Relaxed structures: CdZn5S6

One point defect at a time was put into CdZn5S6: S vacancy (site 4 of 6); Zn-on-Cd antisite. The perfect cell has 48 atoms. Its lattice was held, and the atoms relaxed.

CdZn5S6 (Cm), relaxed in HSE06:
{"group": "Cm", "cell": {"a": 20.276, "b": 3.877, "c": 6.358, "beta": 90.07}, "sites": [["Cd", "2a", 0.4457, 0, 0.0025], ["S", "2a", 0.0627, 0.5, 0.8705], ["S", "2a", 0.1117, 0, 0.3718], ["S", "2a", 0.2221, 0, 0.8709], ["S", "2a", 0.2767, 0.5, 0.3716], ["S", "2a", 0.3807, 0.5, 0.8661], ["S", "2a", 0.4454, 0, 0.3992], ["Zn", "2a", 0.058, 0.5, 0.5], ["Zn", "2a", 0.1143, 0, 0.9996], ["Zn", "2a", 0.222, 0, 0.498], ["Zn", "2a", 0.2741, 0.5, 0.9999], ["Zn", "2a", 0.3866, 0.5, 0.4998]]}

A neutral S vacancy (site 4 of 6) in CdZn5S6 (Cm), 48-atom cell, relaxed in HSE06:
47
Lattice="0.0038 -7.7541 -6.3583 -0.0038 -7.7541 6.3583 -10.1381 1.9385 0.0061" pbc="T T T"
S -4.509 -7.759 -5.64
S -7.732 -5.803 -5.499
Zn -4.491 -7.755 -3.274
Zn -7.832 -9.682 -3.171
Zn -1.177 -9.677 -3.164
Zn -7.829 -5.824 -3.157
Zn -1.169 -5.83 -3.172
Zn -4.466 -3.901 -3.195
S -9.035 -7.753 -2.511
S -9.016 -3.871 -2.534
S -2.253 -11.634 -2.362
S -5.585 -9.667 -2.402
S -2.303 -7.75 -2.386
S -5.58 -5.843 -2.399
S -2.254 -3.881 -2.36
S -5.629 -1.984 -2.339
Zn -5.569 -13.462 0.048
Zn -2.323 -11.609 0.022
Cd -8.948 -11.549 -0.025
Zn -5.342 -9.282 -0.021
Cd -9.121 -7.711 0.034
Zn -2.87 -7.748 0.005
Zn -5.328 -6.221 -0.019
Cd -9.06 -3.982 0.007
Zn -2.305 -3.914 0.024
Zn -5.581 -2.066 0.046
Cd -9.022 -0.009 -0.034
Zn -2.255 0.013 0.051
S -1.218 -13.531 0.819
S -4.521 -11.486 0.803
S -7.597 -9.585 0.808
S -1.402 -9.588 0.791
S -7.576 -5.881 0.81
S -1.364 -5.934 0.782
S -4.505 -4.027 0.803
S -7.759 -1.987 0.848
S -1.259 -1.96 0.829
Zn -7.856 -9.68 3.128
Zn -1.207 -9.714 3.128
Zn -7.851 -5.83 3.121
Zn -1.182 -5.791 3.122
Zn -4.468 -3.857 3.163
S -9.053 -7.752 3.793
Zn -4.509 -7.754 3.804
S -9.031 -3.886 3.797
S -2.229 -7.749 4.018
S -5.633 -5.771 4.022

A neutral S vacancy (site 4 of 6) in CdZn5S6 (Cm), 48-atom cell, relaxed in PBEsol:
47
Lattice="0.0043 -7.6509 -6.2908 -0.0043 -7.6509 6.2908 -10.0029 1.9127 0.0069" pbc="T T T"
S -7.621 -5.728 -5.43
Zn -4.432 -7.652 -3.252
Zn -4.406 -3.854 -3.165
Zn -7.722 -9.55 -3.129
Zn -1.165 -9.546 -3.126
Zn -1.158 -5.754 -3.135
Zn -7.719 -5.749 -3.114
S -8.917 -7.649 -2.482
S -8.897 -3.82 -2.512
S -5.505 -9.534 -2.364
S -5.5 -5.77 -2.361
S -2.223 -11.48 -2.332
S -2.278 -7.647 -2.347
S -2.224 -3.83 -2.33
S -5.557 -1.966 -2.315
Zn -5.49 -13.277 0.041
Zn -2.297 -11.455 0.02
Cd -8.827 -11.391 -0.029
Zn -5.242 -9.112 -0.013
Cd -9.01 -7.601 0.041
Zn -2.869 -7.643 0.008
Zn -5.224 -6.184 -0.012
Cd -8.944 -3.942 0.005
Zn -2.275 -3.861 0.023
Zn -5.503 -2.045 0.039
Cd -8.904 -0.011 -0.041
Zn -2.226 0.015 0.043
S -4.456 -0.006 0.708
S -1.207 -13.348 0.816
S -4.469 -11.316 0.795
S -7.473 -9.449 0.797
S -1.407 -9.446 0.781
S -1.362 -5.869 0.771
S -7.444 -5.806 0.801
S -4.449 -3.989 0.795
S -7.651 -1.966 0.849
S -1.251 -1.934 0.828
Zn -7.75 -9.553 3.089
Zn -1.196 -9.586 3.09
Zn -7.744 -5.753 3.083
Zn -1.169 -5.713 3.083
Zn -4.409 -3.801 3.125
S -8.936 -7.65 3.743
S -8.913 -3.835 3.748
Zn -4.451 -7.651 3.761
S -2.192 -7.644 3.975
S -5.561 -5.685 3.979

A neutral S vacancy (site 4 of 6) in CdZn5S6 (Cm), 48-atom cell, relaxed in r2SCAN:
47
Lattice="0.0051 -7.7021 -6.3309 -0.0051 -7.7021 6.3309 -10.0758 1.9255 0.0082" pbc="T T T"
S -4.481 -7.708 -5.613
S -7.671 -5.766 -5.466
Zn -4.462 -7.703 -3.267
Zn -7.778 -9.615 -3.155
Zn -1.165 -5.793 -3.155
Zn -4.437 -3.879 -3.183
Zn -1.173 -9.61 -3.147
Zn -7.774 -5.786 -3.138
S -8.98 -7.701 -2.503
S -8.96 -3.845 -2.531
S -5.546 -9.6 -2.382
S -2.292 -7.698 -2.365
S -5.541 -5.807 -2.379
S -2.239 -11.556 -2.347
S -2.24 -3.855 -2.345
S -5.593 -1.974 -2.328
Zn -5.529 -13.368 0.046
Cd -8.892 -11.467 -0.029
Zn -2.314 -11.532 0.021
Zn -5.285 -9.186 -0.014
Cd -9.077 -7.656 0.042
Zn -2.895 -7.695 0.01
Zn -5.269 -6.212 -0.013
Cd -9.011 -3.965 0.009
Zn -2.294 -3.887 0.023
Zn -5.542 -2.056 0.043
Cd -8.971 -0.009 -0.041
Zn -2.244 0.014 0.048
S -1.22 -13.439 0.821
S -4.496 -11.403 0.803
S -7.526 -9.515 0.807
S -1.419 -9.515 0.79
S -1.375 -5.902 0.781
S -7.501 -5.846 0.808
S -4.477 -4.005 0.803
S -1.263 -1.947 0.833
S -7.701 -1.976 0.852
Zn -7.804 -9.617 3.109
Zn -1.207 -9.649 3.111
Zn -7.798 -5.791 3.101
Zn -1.18 -5.752 3.105
Zn -4.441 -3.827 3.147
S -9.001 -7.7 3.761
Zn -4.483 -7.702 3.79
S -8.978 -3.862 3.767
S -2.215 -7.696 4.003
S -5.599 -5.729 4.006

A neutral Zn-on-Cd antisite in CdZn5S6 (Cm), 48-atom cell, relaxed in HSE06:
48
Lattice="0.0038 -7.7541 -6.3583 -0.0038 -7.7541 6.3583 -10.1381 1.9385 0.0061" pbc="T T T"
S -7.784 -5.928 -5.557
S -4.475 -7.766 -5.535
Zn -7.854 -9.676 -3.211
Zn -1.148 -9.693 -3.216
Zn -4.498 -7.758 -3.161
Zn -7.849 -5.833 -3.211
Zn -1.173 -5.819 -3.179
Zn -4.503 -3.878 -3.169
S -9.028 -7.753 -2.514
S -9.026 -3.89 -2.535
S -2.262 -11.616 -2.374
S -5.629 -9.692 -2.373
S -2.257 -7.768 -2.372
S -5.621 -5.817 -2.374
S -2.267 -3.88 -2.363
S -5.608 -1.937 -2.362
Zn -5.58 -13.6 0.004
Cd -9.028 -11.653 -0.006
Zn -2.325 -11.629 0.003
Zn -5.581 -9.693 0.002
Zn -2.312 -7.762 0.004
Cd -9.033 -7.75 0.004
Zn -5.563 -5.806 0.002
Cd -9.035 -3.858 -0.005
Zn -2.291 -3.851 0.006
Zn -5.59 -1.918 0.005
Zn -9.008 -0.001 -0.008
Zn -2.276 -0.02 0.005
S -1.27 -13.567 0.821
S -4.529 -11.644 0.814
S -1.269 -9.697 0.849
S -4.509 -7.755 0.813
S -1.278 -5.813 0.821
S -4.503 -3.853 0.814
S -1.116 -1.939 0.77
S -7.794 -1.831 0.801
S -7.736 -9.7 0.885
S -7.725 -5.801 0.883
Zn -7.853 -9.679 3.224
Zn -1.157 -9.694 3.214
Zn -4.5 -7.756 3.189
Zn -7.85 -5.829 3.222
Zn -1.178 -5.811 3.179
Zn -4.505 -3.872 3.19
S -9.03 -3.866 3.822
S -9.031 -7.754 3.976
S -2.265 -7.753 3.995
S -5.608 -5.817 3.995

A neutral Zn-on-Cd antisite in CdZn5S6 (Cm), 48-atom cell, relaxed in PBEsol:
48
Lattice="0.0043 -7.6509 -6.2908 -0.0043 -7.6509 6.2908 -10.0029 1.9127 0.0069" pbc="T T T"
S -4.411 -7.665 -5.471
S -7.675 -5.853 -5.497
Zn -1.134 -9.564 -3.184
Zn -7.745 -9.547 -3.179
Zn -7.739 -5.755 -3.179
Zn -4.439 -7.654 -3.128
Zn -1.16 -5.741 -3.146
Zn -4.444 -3.826 -3.138
S -8.907 -7.65 -2.493
S -8.905 -3.84 -2.517
S -2.233 -11.461 -2.346
S -5.553 -9.563 -2.342
S -2.228 -7.665 -2.345
S -5.546 -5.739 -2.343
S -2.238 -3.828 -2.337
S -5.532 -1.911 -2.332
Zn -5.501 -13.421 0.004
Cd -8.911 -11.496 -0.012
Zn -2.296 -11.473 -0.001
Zn -5.503 -9.564 -0.001
Zn -2.281 -7.66 -0.001
Cd -8.917 -7.645 -0.001
Zn -5.483 -5.726 0
Cd -8.92 -3.81 -0.011
Zn -2.261 -3.796 0.002
Zn -5.514 -1.892 0.003
Zn -8.892 -0.001 -0.009
Zn -2.245 -0.022 0.001
S -1.262 -13.385 0.817
S -4.47 -11.49 0.808
S -1.258 -9.568 0.848
S -4.449 -7.651 0.807
S -1.271 -5.735 0.817
S -4.441 -3.798 0.81
S -1.102 -1.913 0.764
S -7.688 -1.803 0.794
S -7.626 -9.571 0.886
S -7.613 -5.724 0.883
Zn -1.165 -5.734 3.146
Zn -1.14 -9.565 3.181
Zn -7.747 -9.548 3.195
Zn -4.441 -7.653 3.152
Zn -7.743 -5.754 3.193
Zn -4.447 -3.82 3.155
S -8.91 -3.814 3.774
S -8.91 -7.65 3.937
S -2.237 -7.649 3.954
S -5.531 -5.74 3.958

A neutral Zn-on-Cd antisite in CdZn5S6 (Cm), 48-atom cell, relaxed in r2SCAN:
48
Lattice="0.0051 -7.7021 -6.3309 -0.0051 -7.7021 6.3309 -10.0758 1.9255 0.0082" pbc="T T T"
S -4.44 -7.718 -5.505
S -7.728 -5.894 -5.533
Zn -7.801 -9.61 -3.202
Zn -1.141 -9.628 -3.205
Zn -7.796 -5.795 -3.202
Zn -1.169 -5.78 -3.167
Zn -4.476 -3.852 -3.156
Zn -4.47 -7.706 -3.147
S -8.971 -7.701 -2.51
S -8.97 -3.866 -2.538
S -2.248 -11.537 -2.36
S -5.595 -9.627 -2.356
S -2.244 -7.717 -2.358
S -5.587 -5.778 -2.357
S -2.254 -3.855 -2.35
S -5.572 -1.924 -2.346
Zn -5.541 -13.513 0.005
Cd -8.978 -11.573 -0.01
Zn -2.317 -11.549 0.002
Zn -5.543 -9.628 0.002
Cd -8.983 -7.696 0.002
Zn -2.301 -7.712 0.001
Zn -5.521 -5.764 0.003
Cd -8.986 -3.835 -0.01
Zn -2.279 -3.822 0.004
Zn -5.553 -1.904 0.004
Zn -8.953 -0.001 -0.009
Zn -2.262 -0.022 0.003
S -1.276 -13.474 0.823
S -4.503 -11.568 0.814
S -4.481 -7.702 0.813
S -1.284 -5.775 0.823
S -4.472 -3.822 0.816
S -1.108 -1.926 0.768
S -7.741 -1.814 0.798
S -7.678 -9.635 0.893
S -1.271 -9.633 0.856
S -7.664 -5.762 0.89
Zn -7.803 -9.613 3.214
Zn -1.151 -9.629 3.204
Zn -4.473 -7.704 3.174
Zn -7.798 -5.791 3.212
Zn -1.175 -5.772 3.165
Zn -4.479 -3.845 3.177
S -8.976 -3.838 3.793
S -8.976 -7.701 3.961
S -2.253 -7.7 3.982
S -5.571 -5.778 3.985
